Crystal record: SnPb2Si5 (Cm)

SnPb2Si5 was built from Sn3Si5 (Cm; itself made from Si by substitution) by replacing 66.7% of the Sn by Pb in an ordered pattern.

Structure relaxed by r2SCAN in a DFT program. Relaxed separately: PBEsol and the machine-learned potential MACE-MPA-0.

Computing times, on virtual CPUs of a shared AMD EPYC server
Method | k-points | One run
r2SCAN | 9×9×5 | 2.6 min on 1 CPU
PBEsol | 9×9×5 | 98 s on 1 CPU
HSE06 | 9×9×5 | 84 s on 8 CPUs
MACE-MPA-0 | n/a | under 1 s on 1 CPU
One run is the wall time to compute the 8-atom cell from scratch, at fixed geometry with those k-points, plus any analysis of its bands, orbitals and charges, which differs between methods.

The density of states is a broadened average over interpolated bands, and can be 20% or more from the value at the Fermi level itself.

Property | r2SCAN | PBEsol | MACE-MPA-0
Formation energy (eV/atom) | 0.254 | 0.273 | 0.262
Volume per atom (Å³) | 26.28 | 26.04 | 26.61
Bulk modulus (GPa) | n/a | 59 | 53
Density of states within 0.4 eV of E_F (states/eV per atom) | 0.07 | 0.11 | n/a
Shear modulus (GPa) | n/a | 34 | 19
Debye temperature from elasticity (K) | n/a | 281 | 211

It has no band gap in r2SCAN.

At 0 K, r2SCAN finds no imaginary vibration at the zone centre. In r2SCAN it is unstable against its elements.

Monoclinic, Cm (No. 8), with a = 13.958 Å, b = 4.189 Å, c = 7.289 Å, β = 99.3°
Si 2a (0.3234, 0, 0.420), 2a (0.3820, 0, 0.140), 2a (0.0681, 0, 0.709), 2a (0.5525, 0, 0.168), 2a (0.6103, 0, 0.878)
Pb 2a (0.8044, 0, 0.952), 2a (0.1282, 0, 0.370)
Sn 2a (0.8810, 0, 0.612)